Orthorhombic NaLiAu2Ge2 from first principles

The starting structure is that of NaAuGe (Imm2), with half of the Na replaced by Li in one ordered arrangement.

We optimised the atoms and lattice with plane-wave r2SCAN in VASP, keeping the symmetry. For comparison we relaxed it with the machine-learned potential PET-OMat-S.

Computing times, on virtual CPUs of a shared server
Method | k-points | One run
r2SCAN (VASP) | 10×10×10 | not given
r2SCAN (GPAW) | 10×10×10 | 2.5 min on 8 CPUs
PET-OMat-S | n/a | under 1 s on 1 CPU
One run is the wall time to compute the 6-atom cell from scratch, at fixed geometry with those k-points, plus any analysis of its bands, orbitals and charges, which differs between methods.

The density of states is a broadened average over interpolated bands, and can be 20% or more from the value at the Fermi level itself. The k-mesh alone can make changes of about 3% in the density of states, so its trend here is hardly resolved.

Property | Method and value
Formation energy (eV/atom) | r2SCAN gives −0.366, PET-OMat-S gives −0.345
Volume per atom (Å³) | r2SCAN gives 18.95, PET-OMat-S gives 19.64
Bulk modulus (GPa) | PET-OMat-S gives 52
Density of states at E_F (states/eV per atom) | r2SCAN gives 0.26

It has no band gap in r2SCAN, and the states at the Fermi level are mainly Ge p, Au d and Au p.

At 0 K, PET-OMat-S finds no imaginary vibration in a supercell of 48 atoms.

The crystal is orthorhombic (Imm2). Its primitive cell in fractional coordinates:
a, b, c = 5.577, 5.577, 5.577 Å; α, β, γ = 134.45°, 103.26°, 94.03°
Li 0.3941 0.3941 0
Na 0.7917 0.2917 0.5
Ge 0.3603 0.6782 0.6821
Ge 0.9961 0.6782 0.3179
Au 0.2208 0.9999 0.2209
Au 0.779 0.9999 0.7791